Relaxed structures: K2PbSe2O8

In K2PbSe2O8, every K atom was replaced by Rb, Ag or Cs. Each began in the structure of K2PbSe2O8, and the atoms and the lattice relaxed within its symmetry.

K2PbSe2O8 (R-3m), relaxed in r2SCAN-L (VASP):
{"group": "R-3m", "cell": {"a": 5.706, "c": 21.177}, "sites": [["K", "6c", 0, 0, 0.1998], ["O", "6c", 0, 0, 0.3233], ["O", "18h", 0.0144, 0.5072, 0.2386], ["Pb", "3a", 0, 0, 0], ["Se", "6c", 0, 0, 0.4015]]}

Rb2PbSe2O8 (R-3m), relaxed in r2SCAN-L (VASP):
{"group": "R-3m", "cell": {"a": 5.788, "c": 21.961}, "sites": [["O", "6c", 0, 0, 0.3228], ["O", "18h", 0.0187, 0.5094, 0.2428], ["Pb", "3a", 0, 0, 0], ["Rb", "6c", 0, 0, 0.1989], ["Se", "6c", 0, 0, 0.398]]}

Ag2PbSe2O8 (R-3m), unstable to distortion according to a learned potential, relaxed in PBEsol (our DFT code):
{"group": "R-3m", "cell": {"a": 5.564, "c": 19.892}, "sites": [["Ag", "6c", 0, 0, 0.196], ["O", "6c", 0, 0, 0.3211], ["O", "18h", 0.007, 0.5035, 0.2342], ["Pb", "3a", 0, 0, 0], ["Se", "6c", 0, 0, 0.4044]]}

Ag2PbSe2O8 (R-3m), unstable to distortion according to a learned potential, relaxed in r2SCAN-L (VASP):
{"group": "R-3m", "cell": {"a": 5.6, "c": 20.161}, "sites": [["Ag", "6c", 0, 0, 0.1967], ["O", "6c", 0, 0, 0.3219], ["O", "18h", 0.0075, 0.5038, 0.2343], ["Pb", "3a", 0, 0, 0], ["Se", "6c", 0, 0, 0.4046]]}

Cs2PbSe2O8 (R-3m), unstable to distortion according to a learned potential, relaxed in PBEsol (our DFT code):
{"group": "R-3m", "cell": {"a": 5.867, "c": 23.145}, "sites": [["Cs", "6c", 0, 0, 0.2002], ["O", "6c", 0, 0, 0.3213], ["O", "18h", 0.0244, 0.5122, 0.2498], ["Pb", "3a", 0, 0, 0], ["Se", "6c", 0, 0, 0.3922]]}

Cs2PbSe2O8 (R-3m), unstable to distortion according to a learned potential, relaxed in r2SCAN-L (VASP):
{"group": "R-3m", "cell": {"a": 5.898, "c": 23.239}, "sites": [["Cs", "6c", 0, 0, 0.1993], ["O", "6c", 0, 0, 0.3216], ["O", "18h", 0.0242, 0.5121, 0.2494], ["Pb", "3a", 0, 0, 0], ["Se", "6c", 0, 0, 0.3926]]}

Rb2PbSe2O8 (R-3m), held on the lattice of K2PbSe2O8, relaxed in r2SCAN (our DFT code):
{"group": "R-3m", "cell": {"a": 5.699, "c": 21.147}, "sites": [["O", "6c", 0, 0, 0.3221], ["O", "18h", 0.0188, 0.5094, 0.2412], ["Pb", "3a", 0, 0, 0], ["Rb", "6c", 0, 0, 0.1975], ["Se", "6c", 0, 0, 0.3992]]}

Rb2PbSe2O8 (R-3m), held on the lattice of K2PbSe2O8, relaxed in PBEsol (our DFT code):
{"group": "R-3m", "cell": {"a": 5.691, "c": 21.15}, "sites": [["O", "6c", 0, 0, 0.3215], ["O", "18h", 0.0162, 0.5081, 0.2411], ["Pb", "3a", 0, 0, 0], ["Rb", "6c", 0, 0, 0.1979], ["Se", "6c", 0, 0, 0.399]]}

Rb2PbSe2O8 (R-3m), held on the lattice of K2PbSe2O8, relaxed in r2SCAN-L (VASP):
{"group": "R-3m", "cell": {"a": 5.706, "c": 21.179}, "sites": [["O", "6c", 0, 0, 0.3218], ["O", "18h", 0.0155, 0.5078, 0.2405], ["Pb", "3a", 0, 0, 0], ["Rb", "6c", 0, 0, 0.1977], ["Se", "6c", 0, 0, 0.3996]]}
